Tetragonal RuRh2Al3 from first principles

This crystal was modelled from RuCo2Al3 (P4/mmm) by replacing Co by Rh.

Structure relaxed by r2SCAN in our DFT code. Relaxed separately: the hybrid HSE06 (our DFT code).

Computing times, on virtual CPUs of a shared AMD EPYC server
Method | k-points | One run
r2SCAN (our DFT code) | 12×12×4 | 28 s on 1 CPU
r2SCAN+rVV10+SOC (our DFT code) | 12×12×4 | 54 s on 4 CPUs
MS1 (VASP) | 12×12×4 | not given
HSE06 (our DFT code) | 10×10×3 | 45 s on 2 CPUs
One run is the wall time to compute the 6-atom cell from scratch, at fixed geometry with those k-points, plus any analysis of its bands, orbitals and charges, which differs between methods.

The plasma energy is the unscreened one, from the bands' slopes on the Fermi surface, which was sampled on a fine grid of its own, and not on the k-mesh. It is not the plasmon's energy, which is shifted by transitions between bands. Among metals that have been measured, Drude fits to optical data mostly come within 10% of such values for simple and noble metals. They are up to about 40% lower for transition metals and their compounds, and lower still for strongly correlated ones. The mean over directions is a root mean square. The resistivity is only the part that phonons cause in a perfect, ordered crystal, by the Boltzmann equation with harmonic phonons and no thermal expansion. In tests, half of 74 compounds measured 1.1 to 2 times r2SCAN's value, or 1.2 to 2.1 times PBEsol's, in part from their defects. A quarter measured more, carbides often several times as much, and a few about a third less than was computed. The mean over directions is the inverse of the mean conductivity, and is near a polycrystal's value. HSE06 tends to make a metal's bands too wide and its moments too large, so a GGA is often nearer to measurement.

The crystal is tetragonal, P4/mmm (No. 123), with a = 2.981 Å, c = 8.917 Å. Its sites are Al 1d (1/2, 1/2, 1/2), 2h (1/2, 1/2, 0.161); Rh 2g (0, 0, 0.335); Ru 1a (0, 0, 0).

Property | r2SCAN | HSE06
Formation energy (eV/atom) | −1.055 | −1.238
Volume per atom (Å³) | 13.21 | 13.08
Resistivity from phonons at 300 K (mean over directions), in μΩ cm | 5.16 | n/a
Drude plasma energy (mean over directions), in eV | 4.97 | n/a

It has no band gap in r2SCAN, and the states at the Fermi level are mainly Ru d and Rh d. It has none in HSE06 either.

At 0 K, r2SCAN finds no imaginary vibration in a supercell of 300 atoms.